Relaxed structures: B2CS

In B2CS, every S atom was replaced by Se or Te. Each began in the structure of B2CS, and the atoms and the lattice relaxed within its symmetry.

B2CS (I-42d), relaxed in LDA (GPAW):
{"group": "I-42d", "cell": {"a": 4.096, "c": 8.117}, "sites": [["B", "8d", 0.1868, 0.75, 0.125], ["C", "4a", 0, 0, 0], ["S", "4b", 0, 0, 0.5]]}

B2CS (I-42d), relaxed in sX-LDA (VASP):
{"group": "I-42d", "cell": {"a": 4.103, "c": 8.123}, "sites": [["B", "8d", 0.1868, 0.75, 0.125], ["C", "4a", 0, 0, 0], ["S", "4b", 0, 0, 0.5]]}

B2CSe (I-42d), relaxed in LDA (GPAW):
{"group": "I-42d", "cell": {"a": 4.266, "c": 8.349}, "sites": [["B", "8d", 0.1645, 0.75, 0.125], ["C", "4a", 0, 0, 0], ["Se", "4b", 0, 0, 0.5]]}

B2CSe (I-42d), relaxed in sX-LDA (VASP):
{"group": "I-42d", "cell": {"a": 4.267, "c": 8.348}, "sites": [["B", "8d", 0.1661, 0.75, 0.125], ["C", "4a", 0, 0, 0], ["Se", "4b", 0, 0, 0.5]]}

B2CTe (I-42d), relaxed in PBEsol (Quantum ESPRESSO):
{"group": "I-42d", "cell": {"a": 4.565, "c": 8.727}, "sites": [["B", "8d", 0.134, 0.75, 0.125], ["C", "4a", 0, 0, 0], ["Te", "4b", 0, 0, 0.5]]}

B2CTe (I-42d), relaxed in LDA (GPAW):
{"group": "I-42d", "cell": {"a": 4.517, "c": 8.641}, "sites": [["B", "8d", 0.1367, 0.75, 0.125], ["C", "4a", 0, 0, 0], ["Te", "4b", 0, 0, 0.5]]}

B2CTe (I-42d), relaxed in sX-LDA (VASP):
{"group": "I-42d", "cell": {"a": 4.53, "c": 8.662}, "sites": [["B", "8d", 0.1374, 0.75, 0.125], ["C", "4a", 0, 0, 0], ["Te", "4b", 0, 0, 0.5]]}

B2CTe (I-42d), relaxed in HSE06 (VASP):
{"group": "I-42d", "cell": {"a": 4.557, "c": 8.725}, "sites": [["B", "8d", 0.1385, 0.75, 0.125], ["C", "4a", 0, 0, 0], ["Te", "4b", 0, 0, 0.5]]}

B2CSe (I-42d), held on the lattice of B2CS, relaxed in r2SCAN (VASP):
{"group": "I-42d", "cell": {"a": 4.148, "c": 8.201}, "sites": [["B", "8d", 0.1669, 0.75, 0.125], ["C", "4a", 0, 0, 0], ["Se", "4b", 0, 0, 0.5]]}

B2CSe (I-42d), held on the lattice of B2CS, relaxed in LDA (GPAW):
{"group": "I-42d", "cell": {"a": 4.096, "c": 8.117}, "sites": [["B", "8d", 0.1666, 0.75, 0.125], ["C", "4a", 0, 0, 0], ["Se", "4b", 0, 0, 0.5]]}

B2CSe (I-42d), held on the lattice of B2CS, relaxed in sX-LDA (VASP):
{"group": "I-42d", "cell": {"a": 4.103, "c": 8.123}, "sites": [["B", "8d", 0.1683, 0.75, 0.125], ["C", "4a", 0, 0, 0], ["Se", "4b", 0, 0, 0.5]]}
